Relaxed structures: MgCdS2

Films of MgCdS2 with (100) faces were cut to different thicknesses. Each has the bulk's composition, and bare surfaces. Indices refer to the conventional cell of the ordered crystal (Pna21). On the hexagonal axes of the simpler crystal in which Mg and Cd aren't told apart, (100) is of the type {10-10}. The in-plane lattice was held at the bulk's, and all atoms relaxed.

The (100) surface of MgCdS2 (Pna21), 3.5 Å film, relaxed in HSE06 (VASP):
8
Lattice="8.181 0 0 0 6.6298 0 0 0 14.2411" pbc="T T F"
S 7.126 0.918 6.245
S 3.117 1.013 6.391
Mg 5.115 6.492 6.921
Cd 1.036 6.46 6.967
Cd 7.145 3.146 7.274
Mg 3.066 3.177 7.32
S 5.064 4.328 7.85
S 1.056 4.233 7.996

The (100) surface of MgCdS2 (Pna21), 3.5 Å film, relaxed in PBEsol (GPAW):
8
Lattice="8.1174 0 0 0 6.5838 0 0 0 14.2411" pbc="T T F"
S 7.086 0.931 6.224
S 3.081 0.991 6.348
Mg 5.084 6.445 6.939
Cd 1.023 6.413 6.962
Cd 7.095 3.122 7.279
Mg 3.033 3.153 7.302
S 5.036 4.283 7.893
S 1.032 4.223 8.017

The (100) surface of MgCdS2 (Pna21), 3.5 Å film, relaxed in r2SCAN (VASP):
8
Lattice="8.1705 0 0 0 6.624 0 0 0 14.2411" pbc="T T F"
S 7.118 0.915 6.226
S 3.11 1.013 6.396
Mg 5.11 6.489 6.919
Cd 1.03 6.452 6.978
Cd 7.141 3.14 7.263
Mg 3.061 3.177 7.322
S 5.061 4.325 7.846
S 1.052 4.227 8.015

The (100) surface of MgCdS2 (Pna21), 7.1 Å film, relaxed in HSE06 (VASP):
16
Lattice="8.181 0 0 0 6.6298 0 0 0 17.7677" pbc="T T F"
S 7.101 0.778 6.292
S 3.135 0.902 6.353
Mg 3.078 3.1 7.132
Cd 7.138 3.059 7.105
Cd 1.038 0.115 7.435
Mg 5.107 0.103 7.473
S 5.064 4.272 7.781
S 1.063 4.177 7.883
S 5.153 0.862 9.885
S 0.973 0.957 9.987
Mg 1.016 3.418 10.295
Cd 5.129 3.43 10.333
Mg 7.168 6.415 10.636
Cd 3.048 6.374 10.663
S 7.226 4.217 11.415
S 3.01 4.093 11.476

The (100) surface of MgCdS2 (Pna21), 7.1 Å film, relaxed in PBEsol (GPAW):
16
Lattice="8.1174 0 0 0 6.5838 0 0 0 17.7677" pbc="T T F"
S 7.067 0.784 6.284
S 3.092 0.878 6.321
Cd 7.089 3.014 7.172
Mg 3.045 3.058 7.174
Cd 1.033 0.124 7.454
Mg 5.066 0.115 7.464
S 5.039 4.243 7.812
S 1.038 4.175 7.907
S 5.096 0.883 9.861
S 0.98 0.951 9.956
Mg 1.008 3.407 10.304
Cd 5.092 3.416 10.314
Cd 3.031 6.306 10.596
Mg 7.104 6.349 10.594
S 7.151 4.17 11.447
S 3.008 4.076 11.484

The (100) surface of MgCdS2 (Pna21), 7.1 Å film, relaxed in r2SCAN (VASP):
16
Lattice="8.1705 0 0 0 6.624 0 0 0 17.7677" pbc="T T F"
S 7.095 0.774 6.286
S 3.128 0.898 6.353
Cd 7.133 3.045 7.13
Mg 3.07 3.099 7.124
Cd 1.035 0.12 7.453
Mg 5.102 0.104 7.468
S 5.054 4.273 7.772
S 1.065 4.177 7.895
S 5.151 0.865 9.873
S 0.969 0.961 9.995
Mg 1.017 3.416 10.299
Cd 5.12 3.432 10.315
Cd 3.048 6.357 10.637
Mg 7.155 6.411 10.644
S 7.213 4.21 11.415
S 3.01 4.086 11.482

The (100) surface of MgCdS2 (Pna21), 10.6 Å film, relaxed in HSE06 (VASP):
24
Lattice="8.181 0 0 0 6.6298 0 0 0 21.2942" pbc="T T F"
S 7.1 0.713 6.31
S 3.137 0.833 6.376
Cd 7.144 3.012 7.043
Mg 3.071 3.058 7.043
Cd 1.035 0.099 7.51
Mg 5.111 0.082 7.537
S 5.058 4.23 7.707
S 1.067 4.137 7.814
S 5.17 0.845 9.926
S 0.969 0.948 10.008
Mg 1.018 3.399 10.177
Cd 5.115 3.403 10.17
Cd 3.066 0.088 11.124
Mg 7.163 0.084 11.117
S 7.212 4.263 11.286
S 3.011 4.16 11.368
S 7.114 0.822 13.48
S 3.123 0.915 13.587
Mg 3.07 3.397 13.757
Cd 7.146 3.414 13.784
Cd 1.037 6.327 14.251
Mg 5.11 6.373 14.251
S 5.044 4.148 14.918
S 1.081 4.028 14.984

The (100) surface of MgCdS2 (Pna21), 10.6 Å film, relaxed in PBEsol (GPAW):
24
Lattice="8.1174 0 0 0 6.5838 0 0 0 21.2942" pbc="T T F"
S 7.062 0.713 6.317
S 3.1 0.799 6.353
Mg 3.038 3.013 7.081
Cd 7.092 2.965 7.126
Cd 1.032 0.104 7.525
Mg 5.071 0.086 7.549
S 5.029 4.196 7.745
S 1.043 4.134 7.834
S 5.113 0.861 9.926
S 0.98 0.94 9.984
Mg 1.009 3.389 10.188
Cd 5.074 3.387 10.175
Cd 3.044 0.095 11.119
Mg 7.108 0.097 11.106
S 7.137 4.232 11.31
S 3.005 4.153 11.368
S 7.075 0.842 13.46
S 3.088 0.904 13.549
Mg 3.047 3.378 13.745
Cd 7.086 3.395 13.769
Cd 1.025 6.257 14.168
Mg 5.08 6.305 14.213
S 5.017 4.09 14.941
S 1.056 4.005 14.977

The (100) surface of MgCdS2 (Pna21), 10.6 Å film, relaxed in r2SCAN (VASP):
24
Lattice="8.1705 0 0 0 6.624 0 0 0 21.2942" pbc="T T F"
S 7.09 0.708 6.308
S 3.131 0.832 6.372
Mg 3.065 3.057 7.039
Cd 7.135 2.996 7.077
Cd 1.033 0.104 7.52
Mg 5.102 0.079 7.534
S 5.047 4.231 7.71
S 1.068 4.138 7.823
S 5.165 0.844 9.917
S 0.966 0.951 10.013
Mg 1.02 3.397 10.18
Cd 5.105 3.4 10.171
Cd 3.066 0.088 11.123
Mg 7.15 0.085 11.114
S 7.205 4.263 11.281
S 3.006 4.156 11.377
S 7.102 0.826 13.471
S 3.123 0.919 13.584
Mg 3.069 3.391 13.761
Cd 7.137 3.416 13.775
Cd 1.035 6.308 14.217
Mg 5.106 6.369 14.255
S 5.04 4.144 14.922
S 1.08 4.02 14.987
